MgRuO3 (R-3)

MgRuO3 was built from MgFeO3 (R-3) by replacing Fe by Ru.

We optimised the atoms and lattice with plane-wave PBE in VASP, keeping the symmetry. We then ran PBEsol (Quantum ESPRESSO) on the result. For comparison we relaxed it with the machine-learned potential SevenNet-l3i5.

Computing times, on virtual CPUs of a shared server
Method | k-points | One run
PBE (VASP) | 8×8×8 | not given
PBEsol (Quantum ESPRESSO) | 8×8×8 | 3.9 min on 8 CPUs
SevenNet-l3i5 | n/a | under 1 s on 1 CPU
One run is the wall time to compute the 10-atom cell from scratch, at fixed geometry with those k-points, plus any analysis of its bands, orbitals and charges, which differs between methods.

The density of states is a broadened average over interpolated bands, and can be 20% or more from the value at the Fermi level itself. PBE often misses the gap of magnetic compounds like this one. Bulk MgRuO3 was computed with parallel spins. At its relaxed geometry under PBE, one antiparallel start ends about 120 meV per magnetic atom higher, and no other order was tried.

data_MgRuO3
_symmetry_space_group_name_H-M 'R-3'
_symmetry_Int_Tables_number 148
_cell_length_a 5.105
_cell_length_b 5.105
_cell_length_c 14.315
_cell_angle_alpha 90
_cell_angle_beta 90
_cell_angle_gamma 120
loop_
_atom_site_label
_atom_site_fract_x
_atom_site_fract_y
_atom_site_fract_z
O1 0.0097 0.3129 0.2524
Mg1 0 0 0.1444
Ru1 0 0 0.3416

Property | Method and value
Formation energy (eV/atom) | PBE gives −1.622
Spin moment per atom (μB) | PBE gives 0.40, PBEsol gives 0.00
Volume per atom (Å³) | PBE gives 10.77, SevenNet-l3i5 gives 10.82
Bulk modulus (GPa) | SevenNet-l3i5 gives 154
Density of states at E_F (states/eV per atom) | PBE gives 0.37, PBEsol gives 0.87

It has no band gap in PBE, and the states at the Fermi level are mainly Ru d and O p.

At 0 K, SevenNet-l3i5 finds no imaginary vibration in a supercell of 80 atoms.